Relaxed structures: Ba3SrO4

Shear strain was applied to Ba3SrO4 between [110] and [001]. The strain is the decrease of the right angle between them, in hundredths of a radian. Only the atoms relaxed in the strained cells.

Ba3SrO4 (Pm-3m), relaxed in LDA (ABINIT):
{"group": "Pm-3m", "cell": {"a": 5.37}, "sites": [["Ba", "3c", 0, 0.5, 0.5], ["O", "1b", 0.5, 0.5, 0.5], ["O", "3d", 0, 0, 0.5], ["Sr", "1a", 0, 0, 0]]}

Ba3SrO4 (Pm-3m), relaxed in r2SCAN+SOC (our DFT code):
{"group": "Pm-3m", "cell": {"a": 5.462}, "sites": [["Ba", "3c", 0, 0.5, 0.5], ["O", "1b", 0.5, 0.5, 0.5], ["O", "3d", 0, 0, 0.5], ["Sr", "1a", 0, 0, 0]]}

Ba3SrO4 (Pm-3m), relaxed in optB88-vdW (SIESTA):
{"group": "Pm-3m", "cell": {"a": 5.486}, "sites": [["Ba", "3c", 0, 0.5, 0.5], ["O", "1b", 0.5, 0.5, 0.5], ["O", "3d", 0, 0, 0.5], ["Sr", "1a", 0, 0, 0]]}

Ba3SrO4 (Pm-3m), +1.5% shear strain between [110] and [001], relaxed in r2SCAN (our DFT code):
{"group": "C2/m", "cell": {"a": 7.725, "b": 7.725, "c": 5.462, "beta": 90.86}, "sites": [["Ba", "2b", 0, 0.5, 0], ["Ba", "4f", 0.25, 0.25, 0.5], ["O", "2c", 0, 0, 0.5], ["O", "2d", 0, 0.5, 0.5], ["O", "4e", 0.25, 0.25, 0], ["Sr", "2a", 0, 0, 0]]}

Ba3SrO4 (Pm-3m), +1.5% shear strain between [110] and [001], relaxed in PBEsol (VASP):
{"group": "C2/m", "cell": {"a": 7.655, "b": 7.655, "c": 5.413, "beta": 90.86}, "sites": [["Ba", "2b", 0, 0.5, 0], ["Ba", "4f", 0.25, 0.25, 0.5], ["O", "2c", 0, 0, 0.5], ["O", "2d", 0, 0.5, 0.5], ["O", "4e", 0.25, 0.25, 0], ["Sr", "2a", 0, 0, 0]]}

Ba3SrO4 (Pm-3m), +1.5% shear strain between [110] and [001], relaxed in r2SCAN+SOC (our DFT code):
{"group": "C2/m", "cell": {"a": 7.724, "b": 7.724, "c": 5.462, "beta": 90.86}, "sites": [["Ba", "2b", 0, 0.5, 0], ["Ba", "4f", 0.25, 0.25, 0.5], ["O", "2c", 0, 0, 0.5], ["O", "2d", 0, 0.5, 0.5], ["O", "4e", 0.25, 0.25, 0], ["Sr", "2a", 0, 0, 0]]}

Ba3SrO4 (Pm-3m), +1.5% shear strain between [110] and [001], relaxed in optB88-vdW (SIESTA):
{"group": "C2/m", "cell": {"a": 7.759, "b": 7.759, "c": 5.487, "beta": 90.86}, "sites": [["Ba", "2b", 0, 0.5, 0], ["Ba", "4f", 0.25, 0.25, 0.5], ["O", "2c", 0, 0, 0.5], ["O", "2d", 0, 0.5, 0.5], ["O", "4e", 0.25, 0.25, 0], ["Sr", "2a", 0, 0, 0]]}

Ba3SrO4 (Pm-3m), +3% shear strain between [110] and [001], relaxed in r2SCAN (our DFT code):
{"group": "C2/m", "cell": {"a": 7.726, "b": 7.725, "c": 5.463, "beta": 91.72}, "sites": [["Ba", "2b", 0, 0.5, 0], ["Ba", "4f", 0.25, 0.25, 0.5], ["O", "2c", 0, 0, 0.5], ["O", "2d", 0, 0.5, 0.5], ["O", "4e", 0.25, 0.25, 0], ["Sr", "2a", 0, 0, 0]]}

Ba3SrO4 (Pm-3m), +3% shear strain between [110] and [001], relaxed in PBEsol (VASP):
{"group": "C2/m", "cell": {"a": 7.656, "b": 7.655, "c": 5.414, "beta": 91.72}, "sites": [["Ba", "2b", 0, 0.5, 0], ["Ba", "4f", 0.25, 0.25, 0.5], ["O", "2c", 0, 0, 0.5], ["O", "2d", 0, 0.5, 0.5], ["O", "4e", 0.25, 0.25, 0], ["Sr", "2a", 0, 0, 0]]}

Ba3SrO4 (Pm-3m), +3% shear strain between [110] and [001], relaxed in LDA (ABINIT):
{"group": "C2/m", "cell": {"a": 7.596, "b": 7.596, "c": 5.372, "beta": 91.72}, "sites": [["Ba", "2b", 0, 0.5, 0], ["Ba", "4f", 0.25, 0.25, 0.5], ["O", "2c", 0, 0, 0.5], ["O", "2d", 0, 0.5, 0.5], ["O", "4e", 0.25, 0.25, 0], ["Sr", "2a", 0, 0, 0]]}

Ba3SrO4 (Pm-3m), +3% shear strain between [110] and [001], relaxed in r2SCAN+SOC (our DFT code):
{"group": "C2/m", "cell": {"a": 7.725, "b": 7.724, "c": 5.462, "beta": 91.72}, "sites": [["Ba", "2b", 0, 0.5, 0], ["Ba", "4f", 0.25, 0.25, 0.5], ["O", "2c", 0, 0, 0.5], ["O", "2d", 0, 0.5, 0.5], ["O", "4e", 0.25, 0.25, 0], ["Sr", "2a", 0, 0, 0]]}

Ba3SrO4 (Pm-3m), +3% shear strain between [110] and [001], relaxed in optB88-vdW (SIESTA):
{"group": "C2/m", "cell": {"a": 7.76, "b": 7.759, "c": 5.487, "beta": 91.72}, "sites": [["Ba", "2b", 0, 0.5, 0], ["Ba", "4f", 0.25, 0.25, 0.5], ["O", "2c", 0, 0, 0.5], ["O", "2d", 0, 0.5, 0.5], ["O", "4e", 0.25, 0.25, 0], ["Sr", "2a", 0, 0, 0]]}

Ba3SrO4 (Pm-3m), +4.5% shear strain between [110] and [001], relaxed in r2SCAN (our DFT code):
{"group": "C2/m", "cell": {"a": 7.727, "b": 7.725, "c": 5.464, "beta": 92.58}, "sites": [["Ba", "2b", 0, 0.5, 0], ["Ba", "4f", 0.25, 0.25, 0.5], ["O", "2c", 0, 0, 0.5], ["O", "2d", 0, 0.5, 0.5], ["O", "4e", 0.25, 0.25, 0], ["Sr", "2a", 0, 0, 0]]}

Ba3SrO4 (Pm-3m), +4.5% shear strain between [110] and [001], relaxed in PBEsol (VASP):
{"group": "C2/m", "cell": {"a": 7.657, "b": 7.655, "c": 5.414, "beta": 92.58}, "sites": [["Ba", "2b", 0, 0.5, 0], ["Ba", "4f", 0.25, 0.25, 0.5], ["O", "2c", 0, 0, 0.5], ["O", "2d", 0, 0.5, 0.5], ["O", "4e", 0.25, 0.25, 0], ["Sr", "2a", 0, 0, 0]]}

Ba3SrO4 (Pm-3m), +4.5% shear strain between [110] and [001], relaxed in LDA (ABINIT):
{"group": "C2/m", "cell": {"a": 7.598, "b": 7.596, "c": 5.372, "beta": 92.58}, "sites": [["Ba", "2b", 0, 0.5, 0], ["Ba", "4f", 0.25, 0.25, 0.5], ["O", "2c", 0, 0, 0.5], ["O", "2d", 0, 0.5, 0.5], ["O", "4e", 0.25, 0.25, 0], ["Sr", "2a", 0, 0, 0]]}

Ba3SrO4 (Pm-3m), +4.5% shear strain between [110] and [001], relaxed in r2SCAN+SOC (our DFT code):
{"group": "C2/m", "cell": {"a": 7.726, "b": 7.724, "c": 5.463, "beta": 92.58}, "sites": [["Ba", "2b", 0, 0.5, 0], ["Ba", "4f", 0.25, 0.25, 0.5], ["O", "2c", 0, 0, 0.5], ["O", "2d", 0, 0.5, 0.5], ["O", "4e", 0.25, 0.25, 0], ["Sr", "2a", 0, 0, 0]]}

Ba3SrO4 (Pm-3m), +4.5% shear strain between [110] and [001], relaxed in optB88-vdW (SIESTA):
{"group": "C2/m", "cell": {"a": 7.761, "b": 7.759, "c": 5.488, "beta": 92.58}, "sites": [["Ba", "2b", 0, 0.5, 0], ["Ba", "4f", 0.25, 0.25, 0.5], ["O", "2c", 0, 0, 0.5], ["O", "2d", 0, 0.5, 0.5], ["O", "4e", 0.25, 0.25, 0], ["Sr", "2a", 0, 0, 0]]}
